Relaxed structures: Ti6C5N

In Ti6C5N, every Ti atom was replaced by Sc, Zr, Nb or Hf. Each began in the structure of Ti6C5N, and the atoms and the lattice relaxed within its symmetry.

Zr6C5N (C2/m), held on the lattice of Ti6C5N, relaxed in LDA:
{"group": "C2/m", "cell": {"a": 5.198, "b": 9.007, "c": 5.199, "beta": 109.45}, "sites": [["C", "2d", 0, 0.5, 0.5], ["C", "4g", 0, 0.3329, 0], ["C", "4h", 0, 0.1673, 0.5], ["N", "2a", 0, 0, 0], ["Zr", "4i", 0.2483, 0, 0.751], ["Zr", "8j", 0.2489, 0.1657, 0.2496]]}
